Relaxed structures: MgZn6O7

In MgZn6O7, every Zn atom was replaced by Cu, Cd or Sn. Each began in the structure of MgZn6O7, and the atoms and the lattice relaxed within its symmetry.

MgZn6O7 (C2/m), relaxed in LDA (SIESTA):
{"group": "C2/m", "cell": {"a": 12.98, "b": 2.981, "c": 7.293, "beta": 112.02}, "sites": [["Mg", "2c", 0, 0, 0.5], ["O", "2a", 0, 0, 0], ["O", "4i", 0.0704, 0.5, 0.7107], ["O", "4i", 0.1422, 0, 0.4291], ["O", "4i", 0.2138, 0.5, 0.1419], ["Zn", "4i", 0.0715, 0.5, 0.2138], ["Zn", "4i", 0.1423, 0, 0.9257], ["Zn", "4i", 0.2156, 0.5, 0.6433]]}

MgCu6O7 (C2/m), spin-polarized, unstable to distortion according to a learned potential, relaxed in LDA (SIESTA) (doubtful):
{"group": "C2/m", "cell": {"a": 12.714, "b": 2.942, "c": 7.16, "beta": 111.97}, "sites": [["Cu", "4i", 0.0712, 0.5, 0.2145], ["Cu", "4i", 0.1429, 0, 0.9293], ["Cu", "4i", 0.2141, 0.5, 0.6431], ["Mg", "2c", 0, 0, 0.5], ["O", "2a", 0, 0, 0], ["O", "4i", 0.0707, 0.5, 0.7125], ["O", "4i", 0.1426, 0, 0.4288], ["O", "4i", 0.2141, 0.5, 0.1436]]}

MgCd6O7 (C2/m), relaxed in LDA (SIESTA):
{"group": "C2/m", "cell": {"a": 14.172, "b": 3.238, "c": 7.981, "beta": 111.96}, "sites": [["Cd", "4i", 0.0714, 0.5, 0.2173], ["Cd", "4i", 0.1399, 0, 0.9189], ["Cd", "4i", 0.2152, 0.5, 0.643], ["Mg", "2c", 0, 0, 0.5], ["O", "2a", 0, 0, 0], ["O", "4i", 0.0643, 0.5, 0.6924], ["O", "4i", 0.1369, 0, 0.4348], ["O", "4i", 0.2129, 0.5, 0.1392]]}

MgSn6O7 (C2/m), held on the lattice of MgZn6O7, relaxed in PBEsol (VASP):
{"group": "C2/m", "cell": {"a": 13.139, "b": 3.019, "c": 7.386, "beta": 112.0}, "sites": [["Mg", "2c", 0, 0, 0.5], ["O", "2a", 0, 0, 0], ["O", "4i", 0.03, 0.5, 0.6841], ["O", "4i", 0.12, 0, 0.4484], ["O", "4i", 0.1774, 0.5, 0.0262], ["Sn", "4i", 0.0916, 0.5, 0.2131], ["Sn", "4i", 0.1429, 0, 0.8488], ["Sn", "4i", 0.2218, 0.5, 0.637]]}

MgSn6O7 (C2/m), held on the lattice of MgZn6O7, relaxed in LDA (SIESTA):
{"group": "C2/m", "cell": {"a": 12.979, "b": 2.981, "c": 7.293, "beta": 112.02}, "sites": [["Mg", "2c", 0, 0, 0.5], ["O", "2a", 0, 0, 0], ["O", "4i", 0.0259, 0.5, 0.6761], ["O", "4i", 0.1268, 0, 0.4606], ["O", "4i", 0.1819, 0.5, 0.034], ["Sn", "4i", 0.0943, 0.5, 0.218], ["Sn", "4i", 0.1349, 0, 0.8547], ["Sn", "4i", 0.2214, 0.5, 0.6521]]}
